Relaxed structures: SnSi4C5

Biaxial strain was applied to SnSi4C5 in the (0001) plane. Positive strain is tensile. Indices refer to the conventional cell of the ordered crystal (R3m). The atoms and the rest of the lattice relaxed, so that the only stress is the imposed one.

SnSi4C5 (R3m), +1.5% biaxial strain in the (0001) plane, relaxed in PBE (VASP):
{"group": "R3m", "cell": {"a": 3.242, "c": 39.278}, "sites": [["C", "3a", 0, 0, 0.0026], ["C", "3a", 0, 0, 0.1306], ["C", "3a", 0, 0, 0.4002], ["C", "3a", 0, 0, 0.6061], ["C", "3a", 0, 0, 0.86], ["Si", "3a", 0, 0, 0.0823], ["Si", "3a", 0, 0, 0.3517], ["Si", "3a", 0, 0, 0.8127], ["Si", "3a", 0, 0, 0.9543], ["Sn", "3a", 0, 0, 0.5496]]}

SnSi4C5 (R3m), +3% biaxial strain in the (0001) plane, relaxed in PBE (VASP):
{"group": "R3m", "cell": {"a": 3.29, "c": 39.152}, "sites": [["C", "3a", 0, 0, 0.1398], ["C", "3a", 0, 0, 0.3939], ["C", "3a", 0, 0, 0.5997], ["C", "3a", 0, 0, 0.8692], ["C", "3a", 0, 0, 0.9974], ["Si", "3a", 0, 0, 0.0459], ["Si", "3a", 0, 0, 0.1872], ["Si", "3a", 0, 0, 0.6484], ["Si", "3a", 0, 0, 0.9177], ["Sn", "3a", 0, 0, 0.4507]]}

SnSi4C5 (R3m), +4.5% biaxial strain in the (0001) plane, relaxed in PBE (VASP):
{"group": "R3m", "cell": {"a": 3.338, "c": 39.034}, "sites": [["C", "3a", 0, 0, 0.1395], ["C", "3a", 0, 0, 0.3939], ["C", "3a", 0, 0, 0.5997], ["C", "3a", 0, 0, 0.8691], ["C", "3a", 0, 0, 0.9974], ["Si", "3a", 0, 0, 0.046], ["Si", "3a", 0, 0, 0.1872], ["Si", "3a", 0, 0, 0.6485], ["Si", "3a", 0, 0, 0.9178], ["Sn", "3a", 0, 0, 0.4509]]}

SnSi4C5 (R3m), +4.5% biaxial strain in the (0001) plane, other dimensions held, relaxed in PBE (VASP):
{"group": "R3m", "cell": {"a": 3.338, "c": 39.415}, "sites": [["C", "3a", 0, 0, 0.1396], ["C", "3a", 0, 0, 0.394], ["C", "3a", 0, 0, 0.5997], ["C", "3a", 0, 0, 0.8692], ["C", "3a", 0, 0, 0.9974], ["Si", "3a", 0, 0, 0.0459], ["Si", "3a", 0, 0, 0.1871], ["Si", "3a", 0, 0, 0.6484], ["Si", "3a", 0, 0, 0.9177], ["Sn", "3a", 0, 0, 0.4509]]}
